Monoclinic HfMnFe6Al4 from first principles

HfMnFe6Al4 was modelled from MnFe3Al2 (Cmmm) by replacing 50% of the Mn by Hf in an ordered pattern.

How was it computed?
Structure relaxed by PBEsol in our DFT code. Relaxed separately: the machine-learned potential MACE-MPA-0 and r2SCAN (our DFT code).

Computing times, on virtual CPUs of a shared AMD EPYC server
Method | k-points | One run
PBEsol (our DFT code) | 7×7×6 | 2.2 min on 1 CPU
r2SCAN (our DFT code) | 7×7×6 | 81 s on 2 CPUs
rMS-RPBEl (VASP) | 7×7×6 | not given
MACE-MPA-0 | n/a | under 1 s on 1 CPU
PBEsol+DMFT (w2dynamics) | 8×8×6 | not given
One run is the wall time to compute the 12-atom cell from scratch, at fixed geometry with those k-points, plus any analysis of its bands, orbitals and charges, which differs between methods. DMFT's k-points and times are for primitive cells, which can have fewer atoms, and one run covers its bands and all the iterations of its loop.

The formation energy's elemental references include antiferromagnetic fcc Mn. Bulk HfMnFe6Al4 was computed with parallel spins. At its relaxed geometry under PBEsol, the lower of two antiparallel starts ends within 15 meV per magnetic atom, so the true order is left open.

Where are the atoms?
data_HfMnFe6Al4
_symmetry_space_group_name_H-M 'C2/m'
_symmetry_Int_Tables_number 12
_cell_length_a 8.157
_cell_length_b 5.762
_cell_length_c 6.414
_cell_angle_alpha 90
_cell_angle_beta 108.48
_cell_angle_gamma 90
loop_
_atom_site_label
_atom_site_fract_x
_atom_site_fract_y
_atom_site_fract_z
Al1 0.1671 0 0.6658
Al2 0.334 0 0.3303
Hf1 0 0 0
Mn1 0 0.5 0
Fe1 0.25 0.25 0
Fe2 0.0847 0.2593 0.3374

What does the calculation predict?
Property | PBEsol | MACE-MPA-0 | r2SCAN
Formation energy (eV/atom) | −0.267 | −0.243 | n/a
Spin moment per atom (μB) | 0.34 | n/a | 1.23
Volume per atom (Å³) | 11.91 | 12.52 | n/a
Bulk modulus (GPa) | 193 | 141 | n/a

It has no band gap in PBEsol, and the states at the Fermi level are mainly Fe d. In GPAW, PBEsol converged to another spin state. The hybrid HSE06 in our DFT code has no result, as it relaxes the crystal to another structure. Dynamical mean-field theory (PBEsol+DMFT in w2dynamics; U = 6.6 eV and J = 0.82 eV on Fe d; U = 6 eV and J = 0.76 eV on Mn d) describes the paramagnet at 600 K. Such results depend on U and J. The paramagnet is a metal whose carriers scatter off the localised d electrons of Mn, so no mass enhancement is given. It has unscreened d moments of up to 2.5 μB.

What is known of its stability?
At 0 K, PBEsol finds no imaginary vibration at the zone centre.